Crystal record: Ta2Te5Se3 (Pm)

This crystal was modelled from TaTe4 (P4/mcc) by replacing 37.5% of the Te by Se in an ordered pattern.

Method
Structure relaxed by r2SCAN in our DFT code. Relaxed separately: PBEsol (our DFT code) and the machine-learned potential MACE-MPA-0.

Computing times, on virtual CPUs of a shared AMD EPYC server
Method | k-points | One run
r2SCAN (our DFT code) | 5×5×5 | 2.9 min on 1 CPU
r2SCAN (VASP) | 5×5×5 | not given
PBEsol (our DFT code) | 5×5×5 | 1.9 min on 1 CPU
HLE17 (VASP) | 5×5×5 | not given
HSE06 (VASP) | 3×3×3 | not given
MACE-MPA-0 | n/a | under 1 s on 1 CPU
One run is the wall time to compute the 10-atom cell from scratch, at fixed geometry with those k-points, plus any analysis of its bands, orbitals and charges, which differs between methods.

The density of states is a broadened average over interpolated bands, and can be 20% or more from the value at the Fermi level itself.

Structure
The crystal is monoclinic, Pm (No. 6), with a = 6.320 Å, b = 6.731 Å, c = 6.475 Å, β = 91.3°. Its sites are Se 1a (0.693, 0, 0.863), 1a (0.887, 0, 0.307), 1b (0.295, 1/2, 0.879); Te 1a (0.350, 0, 0.129), 1a (0.151, 0, 0.671), 1b (0.662, 1/2, 0.139), 1b (0.133, 1/2, 0.339), 1b (0.833, 1/2, 0.674); Ta 2c (0.998, 0.246, 0.000).

Properties
Property | Method and value
Formation energy (eV/atom) | r2SCAN gives −0.383, PBEsol gives −0.375, MACE-MPA-0 gives −0.374
Volume per atom (Å³) | r2SCAN gives 27.54, PBEsol gives 26.19, MACE-MPA-0 gives 27.26
Bulk modulus (GPa) | MACE-MPA-0 gives 34
Density of states within 0.4 eV of E_F (states/eV per atom) | r2SCAN gives 0.30, PBEsol gives 0.32

It has no band gap in r2SCAN, and the states at the Fermi level are mainly Te p, Ta d and Se p.

Stability
At 0 K, MACE-MPA-0 finds no imaginary vibration in a supercell of 80 atoms. Its r2SCAN energy of mixing from TaTe4 and TaSe4 in the P4/mcc structure is −3 meV/atom.